Relaxed structures: Ti5RhPd4

In Ti5RhPd4, one Ti atom in 20 (site 1 of 3) was replaced by Sc or V. All runs used one cell of 40 atoms, in which the atoms and the lattice relaxed.

Ti5RhPd4 (P4/mmm), relaxed in PBEsol:
{"group": "P4/mmm", "cell": {"a": 2.815, "c": 18.782}, "sites": [["Pd", "2h", 0.5, 0.5, 0.1015], ["Pd", "2h", 0.5, 0.5, 0.3038], ["Rh", "1d", 0.5, 0.5, 0.5], ["Ti", "1a", 0, 0, 0], ["Ti", "2g", 0, 0, 0.2022], ["Ti", "2g", 0, 0, 0.4063]]}

Sc substituting for Ti (site 1 of 3) in Ti5RhPd4 (P4/mmm), 1 in 20, relaxed in r2SCAN:
{"group": "I4/mmm", "cell": {"a": 5.723, "c": 37.464}, "sites": [["Pd", "16m", 0.2478, 0.2478, 0.4485], ["Pd", "16m", 0.2496, 0.2496, 0.1522], ["Rh", "8f", 0.25, 0.25, 0.25], ["Sc", "2a", 0, 0, 0], ["Ti", "2b", 0, 0, 0.5], ["Ti", "4c", 0, 0.5, 0], ["Ti", "4e", 0, 0, 0.1009], ["Ti", "4e", 0, 0, 0.2034], ["Ti", "4e", 0, 0, 0.2967], ["Ti", "4e", 0, 0, 0.3983], ["Ti", "8g", 0, 0.5, 0.1019], ["Ti", "8g", 0, 0.5, 0.2032]]}

Sc substituting for Ti (site 1 of 3) in Ti5RhPd4 (P4/mmm), 1 in 20, relaxed in PBEsol:
{"group": "I4/mmm", "cell": {"a": 5.657, "c": 37.467}, "sites": [["Pd", "16m", 0.2478, 0.2478, 0.4485], ["Pd", "16m", 0.2497, 0.2497, 0.1521], ["Rh", "8f", 0.25, 0.25, 0.25], ["Sc", "2a", 0, 0, 0], ["Ti", "2b", 0, 0, 0.5], ["Ti", "4c", 0, 0.5, 0], ["Ti", "4e", 0, 0, 0.1009], ["Ti", "4e", 0, 0, 0.2034], ["Ti", "4e", 0, 0, 0.2968], ["Ti", "4e", 0, 0, 0.3984], ["Ti", "8g", 0, 0.5, 0.1017], ["Ti", "8g", 0, 0.5, 0.2032]]}

V substituting for Ti (site 1 of 3) in Ti5RhPd4 (P4/mmm), 1 in 20, spin-polarized, relaxed in r2SCAN (doubtful: the cells may be in different spin or electronic states, so their differences needn't come from the stated change):
{"group": "I4/mmm", "cell": {"a": 5.69, "c": 37.734}, "sites": [["Pd", "16m", 0.2493, 0.2493, 0.0504], ["Pd", "16m", 0.25, 0.25, 0.3479], ["Rh", "8f", 0.25, 0.25, 0.25], ["Ti", "2b", 0, 0, 0.5], ["Ti", "4c", 0, 0.5, 0], ["Ti", "4e", 0, 0, 0.1012], ["Ti", "4e", 0, 0, 0.203], ["Ti", "4e", 0, 0, 0.2969], ["Ti", "4e", 0, 0, 0.3992], ["Ti", "8g", 0, 0.5, 0.101], ["Ti", "8g", 0, 0.5, 0.2032], ["V", "2a", 0, 0, 0]]}

V substituting for Ti (site 1 of 3) in Ti5RhPd4 (P4/mmm), 1 in 20, spin-polarized, relaxed in PBEsol:
{"group": "I4/mmm", "cell": {"a": 5.613, "c": 37.621}, "sites": [["Pd", "16m", 0.2485, 0.2485, 0.0503], ["Pd", "16m", 0.2497, 0.2497, 0.3483], ["Rh", "8f", 0.25, 0.25, 0.25], ["Ti", "2b", 0, 0, 0.5], ["Ti", "4c", 0, 0.5, 0], ["Ti", "4e", 0, 0, 0.1014], ["Ti", "4e", 0, 0, 0.2029], ["Ti", "4e", 0, 0, 0.297], ["Ti", "4e", 0, 0, 0.3992], ["Ti", "8g", 0, 0.5, 0.1006], ["Ti", "8g", 0, 0.5, 0.2032], ["V", "2a", 0, 0, 0]]}
